TaNbW2C2 (Pm)

The starting structure is that of Ta2C (P-3m1), with 1/2 of the Ta replaced by W and 1/4 of the Ta replaced by Nb in one ordered arrangement.

How was it computed?
Structure relaxed by r2SCAN in our DFT code. Relaxed separately: PBEsol (our DFT code).

Computing times, on virtual CPUs of a shared AMD EPYC server
Method | k-points | One run
r2SCAN (our DFT code) | 9×13×8 | 2.9 min on 1 CPU
PBEsol (our DFT code) | 9×13×8 | 99 s on 1 CPU
OFR2 (VASP) | 9×13×8 | not given
r2SCAN+rVV10 (our DFT code) | 9×13×8 | 3.3 min on 2 CPUs
HSE06 (our DFT code) | 7×11×7 | 2 min on 4 CPUs
HISS (our DFT code) | 7×11×7 | 2 min on 4 CPUs
PBEsol+DMFT (w2dynamics) | 12×8×6 | not given
One run is the wall time to compute the 6-atom cell from scratch, at fixed geometry with those k-points, plus any analysis of its bands, orbitals and charges, which differs between methods. DMFT's k-points and times are for primitive cells, which can have fewer atoms, and one run covers its bands and all the iterations of its loop.

The formation energy's elemental references include diamond-cubic C. The plasma energy is the unscreened one, from the bands' slopes on the Fermi surface, which was sampled on a fine grid of its own, and not on the k-mesh. It is not the plasmon's energy, which is shifted by transitions between bands. Among metals that have been measured, Drude fits to optical data mostly come within 10% of such values for simple and noble metals. They are up to about 40% lower for transition metals and their compounds, and lower still for strongly correlated ones. The mean over directions is a root mean square. Spin-orbit coupling can matter with Ta and W: in tests on metals with 5d elements, it lowered the plasma energy by 5% typically and 17% at most. The resistivity is only the part that phonons cause in a perfect, ordered crystal, by the Boltzmann equation with harmonic phonons and no thermal expansion. In tests, half of 74 compounds measured 1.1 to 2 times r2SCAN's value, or 1.2 to 2.1 times PBEsol's, in part from their defects. A quarter measured more, carbides often several times as much, and a few about a third less than was computed. Spin-orbit coupling is left out, and can matter with Ta or W: in tests with Ta, W, Re, Ir and Pt, leaving it out put the resistivity 4 to 36% low. The mean over directions is the inverse of the mean conductivity, and is near a polycrystal's value.

What does the calculation predict?
Property | r2SCAN | PBEsol
Formation energy (eV/atom) | −0.375 | −0.373
Volume per atom (Å³) | 13.14 | 12.95
Resistivity from phonons at 300 K (mean over directions), in μΩ cm | 13.7 | 12.0
Drude plasma energy (mean over directions), in eV | 5.58 | 5.53

It has no band gap in r2SCAN, and the states at the Fermi level are mainly W d and Nb d. It has none in HSE06 or HISS either. Dynamical mean-field theory (PBEsol+DMFT in w2dynamics; U = 3 eV and J = 0.48 eV on Nb d) describes the paramagnet at 600 K. Such results depend on U and J. The paramagnet is a Fermi liquid. It has a mass enhancement of 1.0 and no large unscreened d moment.

What is known of its stability?
At 0 K, r2SCAN finds no imaginary vibration in a supercell of 144 atoms.

Where are the atoms?
The crystal is monoclinic, Pm (No. 6), with a = 4.774 Å, b = 3.089 Å, c = 5.346 Å, β = 90.1°. Its sites are C 1b (0.000, 1/2, 0.998), 1a (0.001, 0, 0.502); Nb 1b (0.740, 1/2, 0.330); Ta 1b (0.261, 1/2, 0.669); W 1a (0.243, 0, 0.168), 1a (0.754, 0, 0.832).